Relaxed structures: KLaC2O6

Biaxial strain was applied to KLaC2O6 in the (001) plane. Positive strain is tensile. Indices refer to the conventional cell of the ordered crystal (Cm). The atoms and the rest of the lattice relaxed, so that the only stress is the imposed one.

KLaC2O6 (Cm), -1.5% biaxial strain in the (001) plane, relaxed in PBEsol (VASP):
{"group": "Cm", "cell": {"a": 6.27, "b": 5.103, "c": 8.449, "beta": 103.31}, "sites": [["C", "2a", 0.3943, 0, 0.275], ["C", "2a", 0.3973, 0, 0.8297], ["K", "2a", 0.4488, 0.5, 0.5288], ["La", "2a", 0.4738, 0.5, 0.0204], ["O", "2a", 0.0129, 0.5, 0.416], ["O", "2a", 0.0584, 0.5, 0.9616], ["O", "4b", 0.3169, 0.2212, 0.7737], ["O", "4b", 0.3193, 0.2161, 0.1961]]}

KLaC2O6 (Cm), +1.5% biaxial strain in the (001) plane, relaxed in PBEsol (VASP):
{"group": "Cm", "cell": {"a": 6.462, "b": 5.258, "c": 8.241, "beta": 104.05}, "sites": [["C", "2a", 0.3963, 0, 0.2735], ["C", "2a", 0.3983, 0, 0.8325], ["K", "2a", 0.4448, 0.5, 0.5277], ["La", "2a", 0.4684, 0.5, 0.0204], ["O", "2a", 0.0201, 0.5, 0.4159], ["O", "2a", 0.0632, 0.5, 0.9614], ["O", "4b", 0.3147, 0.2146, 0.7761], ["O", "4b", 0.3186, 0.2101, 0.1937]]}

KLaC2O6 (Cm), +3% biaxial strain in the (001) plane, relaxed in PBEsol (VASP):
{"group": "Cm", "cell": {"a": 6.557, "b": 5.336, "c": 8.157, "beta": 104.6}, "sites": [["C", "2a", 0.3972, 0, 0.2725], ["C", "2a", 0.3988, 0, 0.8338], ["K", "2a", 0.4434, 0.5, 0.5277], ["La", "2a", 0.4647, 0.5, 0.0209], ["O", "2a", 0.024, 0.5, 0.4154], ["O", "2a", 0.0654, 0.5, 0.9614], ["O", "4b", 0.3141, 0.2115, 0.7773], ["O", "4b", 0.318, 0.2072, 0.1924]]}

KLaC2O6 (Cm), +3% biaxial strain in the (001) plane, other dimensions held, relaxed in PBEsol (VASP):
{"group": "Cm", "cell": {"a": 6.558, "b": 5.336, "c": 8.351, "beta": 104.01}, "sites": [["C", "2a", 0.3943, 0, 0.2684], ["C", "2a", 0.4027, 0, 0.837], ["K", "2a", 0.4377, 0.5, 0.5302], ["La", "2a", 0.465, 0.5, 0.0216], ["O", "2a", 0.0169, 0.5, 0.4089], ["O", "2a", 0.0667, 0.5, 0.9625], ["O", "4b", 0.3176, 0.2072, 0.1897], ["O", "4b", 0.3197, 0.2118, 0.7816]]}
